Relaxed structures: AlB2

Films of AlB2 with (10-11) faces were cut to different thicknesses. Each has the bulk's composition, and bare surfaces. The in-plane lattice was held at the bulk's, and all atoms relaxed.

The (10-11) surface of AlB2 (P6/mmm), 6.1 Å film, relaxed in r2SCAN (our DFT code):
9
Lattice="4.432 0.002 0 -1.0128 2.8179 0 0 0 17.7445" pbc="T T F"
B 0.288 1.694 6.644
Al 2.368 0.851 6.727
B 0.225 0.081 7.179
B 2.586 2.52 8.548
Al 0.376 1.726 8.872
B 2.599 0.934 9.196
B 1.541 0.554 10.566
Al 2.817 2.604 11.017
B 0.465 1.758 11.1

The (10-11) surface of AlB2 (P6/mmm), 6.1 Å film, relaxed in PBEsol (GPAW):
9
Lattice="4.4345 0.0001 0 -1.0146 2.8228 0 0 0 17.7445" pbc="T T F"
B 0.287 1.697 6.645
Al 2.382 0.856 6.728
B 0.226 0.081 7.179
B 2.587 2.523 8.548
Al 0.376 1.729 8.872
B 2.6 0.934 9.196
B 1.54 0.554 10.566
Al 2.804 2.602 11.017
B 0.465 1.761 11.099

The (10-11) surface of AlB2 (P6/mmm), 6.1 Å film, relaxed in r2SCAN+D3(BJ)-ATM (our DFT code):
9
Lattice="4.4151 0.0004 0 -1.01 2.8101 0 0 0 17.7445" pbc="T T F"
B 0.288 1.69 6.643
Al 2.363 0.849 6.727
B 0.225 0.081 7.179
B 2.576 2.512 8.548
Al 0.374 1.721 8.872
B 2.588 0.93 9.197
B 1.534 0.551 10.565
Al 2.801 2.593 11.017
B 0.461 1.752 11.102

The (10-11) surface of AlB2 (P6/mmm), 10.2 Å film, relaxed in r2SCAN (our DFT code):
15
Lattice="4.432 0.002 0 -1.0128 2.8179 0 0 0 21.8113" pbc="T T F"
Al 2.388 0.858 6.719
B 0.309 1.702 6.687
B 0.253 0.091 7.229
B 2.612 2.53 8.571
Al 0.387 1.73 8.9
B 2.61 0.938 9.23
B 1.579 0.568 10.566
Al 2.781 2.59 10.906
B 0.563 1.793 11.246
B -0.468 1.423 12.581
Al 1.755 0.631 12.911
B 2.95 2.651 13.24
B 1.89 2.27 14.582
B 1.833 0.659 15.124
Al -0.246 1.503 15.093

The (10-11) surface of AlB2 (P6/mmm), 10.2 Å film, relaxed in PBEsol (GPAW):
15
Lattice="4.4345 0.0001 0 -1.0146 2.8228 0 0 0 21.8113" pbc="T T F"
Al 2.406 0.865 6.713
B 0.313 1.706 6.684
B 0.257 0.092 7.226
B 2.613 2.533 8.566
Al 0.393 1.735 8.895
B 2.612 0.939 9.226
B 1.58 0.568 10.566
Al 2.781 2.593 10.906
B 0.562 1.796 11.246
B -0.469 1.425 12.585
Al 1.749 0.629 12.916
B 2.949 2.654 13.245
B 1.886 2.271 14.585
B 1.83 0.658 15.127
Al -0.263 1.499 15.098

The (10-11) surface of AlB2 (P6/mmm), 10.2 Å film, relaxed in r2SCAN+D3(BJ)-ATM (our DFT code):
15
Lattice="4.4151 0.0004 0 -1.01 2.8101 0 0 0 21.8113" pbc="T T F"
Al 2.385 0.857 6.728
B 0.312 1.699 6.693
B 0.254 0.091 7.236
B 2.603 2.522 8.577
Al 0.387 1.726 8.905
B 2.601 0.935 9.234
B 1.573 0.565 10.567
Al 2.769 2.582 10.906
B 0.56 1.788 11.245
B -0.468 1.418 12.577
Al 1.746 0.628 12.906
B 2.935 2.642 13.235
B 1.879 2.262 14.575
B 1.821 0.655 15.119
Al -0.252 1.496 15.083

The (10-11) surface of AlB2 (P6/mmm), 14.2 Å film, relaxed in r2SCAN (our DFT code):
21
Lattice="4.432 0.002 0 -1.0128 2.8179 0 0 0 25.878" pbc="T T F"
Al 2.397 0.862 6.678
B 0.315 1.704 6.669
B 0.264 0.095 7.224
B 2.628 2.535 8.573
Al 0.408 1.738 8.88
B 2.625 0.943 9.245
B 1.596 0.574 10.59
Al 2.803 2.598 10.888
B 0.581 1.8 11.269
B -0.447 1.43 12.609
Al 1.766 0.635 12.939
B 2.965 2.657 13.269
B 1.937 2.287 14.609
Al -0.284 1.489 14.99
B 1.936 0.696 15.288
B 0.906 0.326 16.633
Al 2.11 2.349 16.998
B -0.109 1.552 17.305
B 3.267 1.174 18.654
Al 1.134 0.408 19.2
B 2.204 2.383 19.209

The (10-11) surface of AlB2 (P6/mmm), 14.2 Å film, relaxed in PBEsol (GPAW):
21
Lattice="4.4345 0.0001 0 -1.0146 2.8228 0 0 0 25.878" pbc="T T F"
Al 2.415 0.868 6.662
B 0.319 1.708 6.65
B 0.267 0.096 7.203
B 2.628 2.538 8.551
Al 0.414 1.743 8.862
B 2.627 0.944 9.226
B 1.597 0.574 10.577
Al 2.804 2.602 10.879
B 0.58 1.802 11.259
B -0.449 1.432 12.607
Al 1.766 0.635 12.939
B 2.967 2.66 13.271
B 1.938 2.29 14.619
Al -0.286 1.491 14.999
B 1.936 0.696 15.301
B 0.906 0.326 16.652
Al 2.104 2.35 17.016
B -0.11 1.554 17.327
B 3.266 1.174 18.675
Al 1.118 0.402 19.216
B 2.199 2.384 19.228

The (10-11) surface of AlB2 (P6/mmm), 14.2 Å film, relaxed in r2SCAN+D3(BJ)-ATM (our DFT code):
21
Lattice="4.4151 0.0004 0 -1.01 2.8101 0 0 0 25.878" pbc="T T F"
Al 2.397 0.862 6.696
B 0.321 1.702 6.682
B 0.269 0.097 7.237
B 2.622 2.529 8.585
Al 0.41 1.734 8.893
B 2.619 0.941 9.256
B 1.592 0.572 10.597
Al 2.793 2.59 10.896
B 0.58 1.795 11.275
B -0.445 1.426 12.61
Al 1.759 0.632 12.939
B 2.953 2.648 13.268
B 1.927 2.279 14.603
Al -0.285 1.484 14.982
B 1.925 0.692 15.281
B 0.899 0.323 16.622
Al 2.097 2.34 16.985
B -0.114 1.546 17.293
B 3.249 1.168 18.641
Al 1.12 0.403 19.182
B 2.187 2.372 19.196

The (10-11) surface of AlB2 (P6/mmm), 18.3 Å film, relaxed in r2SCAN (our DFT code):
27
Lattice="4.432 0.002 0 -1.0128 2.8179 0 0 0 29.9447" pbc="T T F"
Al 2.416 0.868 6.685
B 0.339 1.713 6.673
B 0.285 0.102 7.227
B 2.646 2.542 8.574
Al 0.428 1.745 8.884
B 2.644 0.95 9.248
B 1.615 0.581 10.597
Al 2.823 2.606 10.887
B 0.597 1.806 11.275
B -0.43 1.436 12.617
Al 1.789 0.643 12.934
B 2.982 2.663 13.287
B 1.956 2.294 14.632
Al -0.262 1.497 14.972
B 1.951 0.701 15.312
B 0.926 0.333 16.658
Al 2.119 2.352 17.011
B -0.094 1.557 17.327
B 3.311 1.19 18.67
Al 1.085 0.39 19.058
B 2.293 2.415 19.347
B 1.264 2.045 20.696
Al 3.48 1.251 21.061
B 1.262 0.453 21.371
B 0.203 0.073 22.718
B 3.569 1.283 23.272
Al 1.491 2.127 23.26

The (10-11) surface of AlB2 (P6/mmm), 18.3 Å film, relaxed in PBEsol (GPAW):
27
Lattice="4.4345 0.0001 0 -1.0146 2.8228 0 0 0 29.9447" pbc="T T F"
Al 2.438 0.876 6.674
B 0.346 1.718 6.663
B 0.293 0.105 7.217
B 2.651 2.547 8.561
Al 0.437 1.751 8.873
B 2.649 0.952 9.236
B 1.619 0.582 10.589
Al 2.826 2.609 10.881
B 0.599 1.809 11.268
B -0.429 1.439 12.612
Al 1.791 0.644 12.931
B 2.983 2.666 13.284
B 1.957 2.297 14.632
Al -0.263 1.499 14.972
B 1.952 0.702 15.313
B 0.926 0.333 16.661
Al 2.118 2.355 17.014
B -0.097 1.559 17.333
B 3.31 1.19 18.677
Al 1.083 0.389 19.064
B 2.289 2.417 19.356
B 1.26 2.047 20.708
Al 3.472 1.248 21.072
B 1.258 0.452 21.384
B 0.196 0.07 22.728
B 3.563 1.28 23.282
Al 1.471 2.122 23.271

The (10-11) surface of AlB2 (P6/mmm), 18.3 Å film, relaxed in r2SCAN+D3(BJ)-ATM (our DFT code):
27
Lattice="4.4151 0.0004 0 -1.01 2.8101 0 0 0 29.9447" pbc="T T F"
Al 2.418 0.869 6.708
B 0.346 1.711 6.691
B 0.291 0.105 7.247
B 2.642 2.536 8.592
Al 0.431 1.742 8.903
B 2.639 0.949 9.266
B 1.613 0.58 10.611
Al 2.815 2.598 10.901
B 0.598 1.802 11.286
B -0.426 1.433 12.625
Al 1.784 0.641 12.941
B 2.971 2.654 13.292
B 1.948 2.287 14.633
Al -0.262 1.492 14.972
B 1.944 0.699 15.311
B 0.921 0.331 16.652
Al 2.108 2.344 17.003
B -0.097 1.552 17.32
B 3.294 1.184 18.658
Al 1.077 0.387 19.044
B 2.278 2.405 19.334
B 1.252 2.037 20.679
Al 3.46 1.244 21.042
B 1.25 0.449 21.353
B 0.196 0.07 22.698
Al 1.474 2.116 23.237
B 3.546 1.274 23.253
